Relaxed structures: Fe3Co3Pt2

In Fe3Co3Pt2, every Pt atom was replaced by Ni or Pd. Each began in the structure of Fe3Co3Pt2, and the atoms and the lattice relaxed within its symmetry.

Fe3Co3Ni2 (P4mm), held on the lattice of Fe3Co3Pt2, spin-polarized, relaxed in PBEsol (VASP):
{"group": "P4mm", "cell": {"a": 2.763, "c": 12.578}, "sites": [["Co", "1a", 0, 0, 0.5091], ["Co", "1a", 0, 0, 0.7498], ["Co", "1a", 0, 0, 0.9937], ["Fe", "1b", 0.5, 0.5, 0.1194], ["Fe", "1b", 0.5, 0.5, 0.627], ["Fe", "1b", 0.5, 0.5, 0.8723], ["Ni", "1a", 0, 0, 0.2474], ["Ni", "1b", 0.5, 0.5, 0.3814]]}
